Relaxed structures: Ba2UPbO6

In Ba2UPbO6, every Pb atom was replaced by Ni, Zn or Cd. Each began in the structure of Ba2UPbO6, and the atoms and the lattice relaxed within its symmetry.

Ba2UPbO6 (Fm-3m), unstable to distortion according to a learned potential, relaxed in PBEsol (our DFT code):
{"group": "Fm-3m", "cell": {"a": 8.909}, "sites": [["Ba", "8c", 0.25, 0.25, 0.25], ["O", "24e", 0, 0, 0.2319], ["Pb", "4b", 0, 0, 0.5], ["U", "4a", 0, 0, 0]]}

Ba2UPbO6 (Fm-3m), unstable to distortion according to a learned potential, relaxed in PBEsol+U (our DFT code):
{"group": "Fm-3m", "cell": {"a": 8.913}, "sites": [["Ba", "8c", 0.25, 0.25, 0.25], ["O", "24e", 0, 0, 0.2325], ["Pb", "4b", 0, 0, 0.5], ["U", "4a", 0, 0, 0]]}

Ba2UPbO6 (Fm-3m), unstable to distortion according to a learned potential, relaxed in r2SCAN (VASP):
{"group": "Fm-3m", "cell": {"a": 8.962}, "sites": [["Ba", "8c", 0.25, 0.25, 0.25], ["O", "24e", 0, 0, 0.2313], ["Pb", "4b", 0, 0, 0.5], ["U", "4a", 0, 0, 0]]}

Ba2UNiO6 (Fm-3m), spin-polarized, relaxed in PBEsol (our DFT code):
{"group": "Fm-3m", "cell": {"a": 8.251}, "sites": [["Ba", "8c", 0.25, 0.25, 0.25], ["Ni", "4b", 0, 0, 0.5], ["O", "24e", 0, 0, 0.2517], ["U", "4a", 0, 0, 0]]}

Ba2UNiO6 (Fm-3m), spin-polarized, relaxed in PBEsol+U (our DFT code):
{"group": "Fm-3m", "cell": {"a": 8.307}, "sites": [["Ba", "8c", 0.25, 0.25, 0.25], ["Ni", "4b", 0, 0, 0.5], ["O", "24e", 0, 0, 0.2498], ["U", "4a", 0, 0, 0]]}

Ba2UNiO6 (Fm-3m), spin-polarized, relaxed in r2SCAN (VASP):
{"group": "Fm-3m", "cell": {"a": 8.33}, "sites": [["Ba", "8c", 0.25, 0.25, 0.25], ["Ni", "4b", 0, 0, 0.5], ["O", "24e", 0, 0, 0.2499], ["U", "4a", 0, 0, 0]]}

Ba2UNiO6 (Fm-3m), spin-polarized, relaxed in HSE06 (our DFT code):
{"group": "Fm-3m", "cell": {"a": 8.331}, "sites": [["Ba", "8c", 0.25, 0.25, 0.25], ["Ni", "4b", 0, 0, 0.5], ["O", "24e", 0, 0, 0.2476], ["U", "4a", 0, 0, 0]]}

Ba2UCdO6 (Fm-3m), unstable to distortion according to a learned potential, relaxed in PBEsol (our DFT code):
{"group": "Fm-3m", "cell": {"a": 8.598}, "sites": [["Ba", "8c", 0.25, 0.25, 0.25], ["Cd", "4b", 0, 0, 0.5], ["O", "24e", 0, 0, 0.2399], ["U", "4a", 0, 0, 0]]}

Ba2UCdO6 (Fm-3m), unstable to distortion according to a learned potential, relaxed in PBEsol+U (our DFT code):
{"group": "Fm-3m", "cell": {"a": 8.606}, "sites": [["Ba", "8c", 0.25, 0.25, 0.25], ["Cd", "4b", 0, 0, 0.5], ["O", "24e", 0, 0, 0.2403], ["U", "4a", 0, 0, 0]]}
